Relaxed structures: MgPbSn2Te4

One point defect at a time was put into MgPbSn2Te4: Te vacancy (next to 1 Mg, 2 Pb and 3 Sn); Pb-on-Te antisite (next to 1 Mg, 2 Pb and 3 Sn). The perfect cell has 32 atoms. Its lattice was held, and the atoms relaxed.

A neutral Te vacancy (next to 1 Mg, 2 Pb and 3 Sn) in MgPbSn2Te4 (P2/m), 32-atom cell, relaxed in r2SCAN:
31
Lattice="0 -8.9581 0 5.1417 -4.4791 7.3335 -10.295 0 7.3299" pbc="T T T"
Te 1.247 -2.24 1.848
Te -2.51 -8.91 1.908
Te -2.51 -4.527 1.908
Sn -5.086 -8.958 3.654
Sn -5.086 -4.479 3.654
Mg -1.233 -2.24 3.707
Mg -1.585 -6.719 3.893
Te -0.071 -8.897 5.291
Te -0.071 -4.54 5.291
Te -3.76 -2.24 5.354
Te -3.918 -6.719 5.469
Sn 1.411 -6.719 7.231
Pb -2.544 -8.942 7.325
Sn -6.952 -6.719 7.276
Pb -2.544 -4.496 7.325
Sn 1.276 -11.198 7.427
Sn -6.446 -2.24 7.375
Pb -10.034 -8.651 7.496
Pb -10.034 -4.786 7.496
Te -1.314 -11.198 9.242
Te -5.097 -9.014 9.291
Te -1.392 -6.719 9.293
Te -5.097 -4.424 9.291
Mg -3.938 -6.719 10.828
Mg -3.904 -11.198 10.92
Sn -7.636 -8.933 11.032
Sn -7.636 -4.504 11.032
Te -6.462 -11.198 12.667
Te -2.655 -8.994 12.678
Te -2.655 -4.443 12.678
Te -6.325 -6.719 12.8

A neutral Te vacancy (next to 1 Mg, 2 Pb and 3 Sn) in MgPbSn2Te4 (P2/m), 32-atom cell, relaxed in PBEsol:
31
Lattice="0 -8.8476 0 5.073 -4.4238 7.2383 -10.1723 0 7.2452" pbc="T T T"
Te -2.459 -8.81 1.89
Te -2.459 -4.462 1.89
Te 1.255 -2.212 1.86
Sn -5.05 -8.843 3.609
Sn -5.05 -4.428 3.609
Mg -1.249 -2.212 3.592
Mg -1.58 -6.636 3.814
Te -0.06 -8.809 5.252
Te -0.06 -4.462 5.252
Te -3.743 -2.212 5.312
Te -3.921 -6.636 5.443
Sn 1.246 -11.06 7.223
Pb -2.528 -8.841 7.232
Sn 1.332 -6.636 7.202
Pb -2.528 -4.431 7.232
Sn -6.372 -2.212 7.227
Sn -6.732 -6.636 7.297
Pb -9.946 -8.582 7.407
Pb -9.946 -4.689 7.407
Te -1.312 -11.06 9.13
Te -5.064 -8.842 9.135
Te -1.325 -6.636 9.141
Te -5.064 -4.429 9.135
Mg -3.86 -11.06 10.792
Mg -3.856 -6.636 10.801
Sn -7.576 -8.763 10.872
Sn -7.576 -4.508 10.872
Te -6.377 -11.06 12.509
Te -2.612 -8.866 12.501
Te -2.612 -4.406 12.501
Te -6.216 -6.636 12.707

A neutral Pb-on-Te antisite (next to 1 Mg, 2 Pb and 3 Sn) in MgPbSn2Te4 (P2/m), 32-atom cell, relaxed in r2SCAN:
32
Lattice="0 -8.9581 0 5.1417 -4.4791 7.3335 -10.295 0 7.3299" pbc="T T T"
Te 1.274 -2.24 1.897
Te -2.499 -9.025 1.974
Pb 1.108 -6.719 2.031
Te -2.499 -4.412 1.974
Sn -5.097 -8.946 3.661
Sn -5.097 -4.491 3.661
Mg -1.251 -2.24 3.668
Mg -1.403 -6.719 3.758
Te 0.006 -9.025 5.396
Te -3.756 -6.719 5.391
Te 0.006 -4.412 5.396
Te -3.808 -2.24 5.429
Sn 1.21 -11.198 7.301
Pb -2.562 -8.945 7.327
Pb -2.562 -4.493 7.327
Sn -6.404 -2.24 7.296
Sn -6.74 -6.719 7.405
Sn 1.316 -6.719 7.441
Te -1.312 -11.198 9.266
Te -5.074 -8.972 9.315
Te -1.333 -6.719 9.293
Te -5.074 -4.465 9.315
Mg -3.884 -11.198 10.942
Sn -7.726 -8.924 10.906
Sn -7.726 -4.513 10.906
Mg -3.899 -6.719 10.968
Te -6.437 -11.198 12.643
Te -2.603 -8.977 12.709
Te -2.603 -4.461 12.709
Te -6.358 -6.719 12.76
Pb -5.127 -13.376 14.604
Pb -5.127 -9.019 14.604

A neutral Pb-on-Te antisite (next to 1 Mg, 2 Pb and 3 Sn) in MgPbSn2Te4 (P2/m), 32-atom cell, relaxed in PBEsol:
32
Lattice="0 -8.8476 0 5.073 -4.4238 7.2383 -10.1723 0 7.2452" pbc="T T T"
Te -2.456 -8.878 1.944
Te -2.456 -4.394 1.944
Te 1.261 -2.212 1.855
Pb 1.03 -6.636 2.02
Sn -5.044 -8.844 3.612
Sn -5.044 -4.427 3.612
Mg -1.231 -2.212 3.623
Mg -1.448 -6.636 3.782
Te 0.011 -8.883 5.323
Te 0.011 -4.388 5.323
Te -3.749 -2.212 5.342
Te -3.831 -6.636 5.4
Pb -2.517 -8.846 7.227
Pb -2.517 -4.426 7.227
Sn -6.334 -2.212 7.224
Sn 1.249 -11.06 7.257
Sn 1.278 -6.636 7.291
Sn -6.622 -6.636 7.374
Te -1.304 -11.06 9.148
Te -5.021 -8.848 9.17
Te -1.316 -6.636 9.157
Te -5.021 -4.423 9.17
Mg -3.824 -11.06 10.845
Sn -7.629 -8.803 10.752
Sn -7.629 -4.468 10.752
Mg -3.828 -6.636 10.865
Te -6.374 -11.06 12.491
Te -2.567 -8.861 12.539
Te -2.567 -4.41 12.539
Te -6.308 -6.636 12.582
Pb -5.07 -13.219 14.419
Pb -5.07 -8.9 14.419
